Computed properties of Nb2MoAl (Ama2)

This crystal was derived from W2MoAl (Ama2) by replacing W by Nb.

r2SCAN: meta-GGA DFT, gave the structure
HSE06: hybrid DFT, relaxed for itself
PBEsol: plane-wave DFT, relaxed for itself

Computing times, on virtual CPUs of a shared AMD EPYC server
Method | k-points | One run
r2SCAN | 8×8×8 | 90 s on 1 CPU
PBEsol | 8×8×8 | 69 s on 1 CPU
r2SCAN+SOC | 8×8×8 | 2.1 min on 2 CPUs
HSE06 | 7×7×7 | 86 s on 6 CPUs
One run is the wall time to compute the 8-atom cell from scratch, at fixed geometry with those k-points, plus any analysis of its bands, orbitals and charges, which differs between methods.

HSE06 tends to make a metal's bands too wide and its moments too large, so a GGA is often nearer to measurement. The density of states is a broadened average over interpolated bands, and can be 20% or more from the value at the Fermi level itself.

The crystal is orthorhombic (Ama2). Its primitive cell in JSON:
{"lattice_angstrom": [[5.1049, 0.0, 0.0], [0.0, 3.5975, 3.6166], [0.0, -3.5975, 3.6166]], "species": ["Al", "Al", "Mo", "Mo", "Nb", "Nb", "Nb", "Nb"], "fractional": [[0.25, 0.0029, 0.4989], [0.75, 0.4989, 0.0029], [0.25, 0.5023, 0.251], [0.75, 0.251, 0.5023], [0.0, 0.0025, 0.0025], [0.5, 0.0025, 0.0025], [0.25, 0.4952, 0.7496], [0.75, 0.7496, 0.4952]]}

At 0 K, PBEsol finds it unstable against strain.

Property | Method and value
Formation energy (eV/atom) | r2SCAN gives −0.242, HSE06 gives −0.241, PBEsol gives −0.208
Volume per atom (Å³) | r2SCAN gives 16.60, HSE06 gives 16.39, PBEsol gives 16.26
Density of states at E_F (states/eV per atom) | r2SCAN gives 1.20, HSE06 gives 0.92, PBEsol gives 1.23
Highest phonon at Γ (cm⁻¹) | PBEsol gives 327

It has no band gap in r2SCAN, and the states at the Fermi level are mainly Nb d and Mo d. It has none in HSE06 either.